Relaxed structures: CuBiSe2

In CuBiSe2, every Cu atom was replaced by Li or Na. Each began in the structure of CuBiSe2, and the atoms and the lattice relaxed within its symmetry.

LiBiSe2 (R3m), unstable to distortion according to a learned potential, relaxed in PBEsol (VASP):
{"group": "R3m", "cell": {"a": 4.795, "c": 17.785}, "sites": [["Bi", "3a", 0, 0, 0.7423], ["Li", "3a", 0, 0, 0.2366], ["Se", "3a", 0, 0, 0.3817], ["Se", "3a", 0, 0, 0.8894]]}

NaBiSe2 (R3m), held on the lattice of CuBiSe2, relaxed in PBEsol (VASP):
{"group": "R3m", "cell": {"a": 4.073, "c": 21.629}, "sites": [["Bi", "3a", 0, 0, 0.2391], ["Na", "3a", 0, 0, 0.753], ["Se", "3a", 0, 0, 0.1214], ["Se", "3a", 0, 0, 0.6365]]}
